Relaxed structures: Ba2FeNbO6

One point defect at a time was put into Ba2FeNbO6: O vacancy (next to 2 Nb); Fe interstitial. The perfect cell has 30 atoms. Its lattice was held, and the atoms relaxed.

A neutral Fe interstitial in Ba2FeNbO6 (P4/mmm), 30-atom cell, spin-polarized, not the ground state, relaxed in PBEsol:
31
Lattice="0 0 -5.6345 -8.2037 0 0 0 8.4518 2.8173" pbc="T T T"
O -8.163 1.359 -4.198
O -4.059 1.364 -4.202
Ba -1.808 3.087 -3.177
Ba -6.329 2.781 -2.83
Fe -8.094 5.589 -2.795
O -6.044 5.589 -2.795
Nb -4.123 5.59 -2.794
O -2.149 5.59 -2.795
Ba -6.329 8.397 -2.76
Ba -1.808 8.092 -2.412
O -8.154 4.196 -1.467
O -4.204 1.363 -1.385
Fe -2.272 1.362 -1.387
O -0.323 1.363 -1.385
O -4.114 4.164 -1.409
O -8.087 6.95 -1.295
O -4.097 6.988 -1.348
O -2.101 2.752 -0.136
O -6.084 2.735 -0.02
Fe -8.138 2.795 -0.021
Nb -4.147 2.77 0
Ba -6.272 5.59 0.023
Ba -1.826 5.59 0.024
Nb -4.146 8.41 0.046
Fe -8.138 8.386 0.065
O -6.083 8.441 0.065
O -2.102 8.423 0.182
O -8.088 4.228 1.34
O -4.098 4.191 1.393
O -8.154 6.984 1.51
O -4.115 7.014 1.454
